Ba2Mn5C4 (Fmm2)

The starting structure is that of Eu2Rh5B4 (Fmmm), with Rh replaced by Mn, Eu replaced by Ba, and B replaced by C.

VASP relaxed the atoms and the lattice in PBE, with PBE PAW potentials (C, Mn_pv, Ba_sv_GW), a 520 eV cutoff, Gaussian smearing of 0.1 eV and 6×6×3 k-points along the computed cell's own vectors. The spins are collinear and spin–orbit coupling is left out, so no moment has an orbital part. An atom's moment is the part within a sphere round it, so the atoms' moments needn't add up to the cell's. In a test, such moments on V to Ni lay typically 0.2 to 0.4 μB from measured ordered moments. In a test, a search of spin orders like the one below ended with antiparallel spins for three in four known antiferromagnets, and with parallel ones for seven in eight ferromagnets.

Computing times, on virtual CPUs of a shared Intel Xeon server
Method | k-points | Work | Runs | Total CPU time
PBE (VASP) | 6×6×3 | 1 cell of 22 atoms, relaxed | 11 | 14 h
A total includes any relaxation, mostly from another method's geometry, and further runs for band edges, spin states, other properties or references, whose cells and meshes can differ.

The PBE formation energy is against the pure elements, each relaxed by the same method, and has no fitted corrections. In a test on known compounds, such values lay typically 0.05 eV per atom from measured enthalpies, and over 0.18 in one case of ten.

Net spin moment of the 22-atom cell: PBE gives 0.00 μB
Formation energy: PBE gives 0.182 eV/atom
Volume: PBE gives 13.00 Å³ per atom

In PBE the state given has antiparallel spins that cancel, and no gap or one of under 0.1 eV. Its spins started with sizes of 4 μB on Mn. The cell was doubled to hold this order. The crystal was first relaxed from a start with parallel spins, and two other patterns of signs were then tried at that geometry. The lower lay 10 meV per atom of Mn below the first state, so it was relaxed in its turn and is the one given. The first had parallel spins, with a net moment of 14.95 μB for this cell. So small a difference leaves the true order open. The relaxation kept the symmetry of the atoms and their starting spins. Any distortions of under 0.02 Å were then averaged out. The crystal started in the space group Fmmm and ended in Fmm2. That change may belong to this one state at 0 K, and need not be seen in a sample.

As the formation energy is positive, the crystal is unstable against its elements in this method.

The crystal is orthorhombic (Fmm2). Its 22-atom cell in extended XYZ format, in Å:
22
Lattice="-5.1359 0 0 2.5679 0 5.2598 0 10.5863 0" pbc="T T T"
C -2.568 3.51 3.862
C 0 7.108 1.402
C -2.568 7.108 3.858
C 0 3.51 1.398
C 0 8.803 3.862
C -2.568 1.815 1.402
C 0 1.815 3.858
C -2.568 8.803 1.398
Mn -1.287 2.629 0
Mn 1.284 7.954 2.63
Mn 1.284 2.66 2.63
Mn -3.848 2.629 0
Mn 0 5.221 0
Mn -3.855 7.922 0
Mn -1.284 2.66 2.63
Mn -1.284 7.954 2.63
Mn -1.28 7.922 0
Mn -2.568 10.514 0
Ba 0 5.301 3.655
Ba -2.568 5.301 1.605
Ba -2.568 0.008 3.655
Ba 0 0.008 1.605

Spin moments in μB, in the same order of atoms:
PBE: −0.09 0.05 0.05 −0.09 0.09 −0.05 −0.05 0.09 2.09 −0.80 0.80 2.09 2.62 −2.09 0.80 −0.80 −2.09 −2.62 −0.01 −0.01 0.01 0.01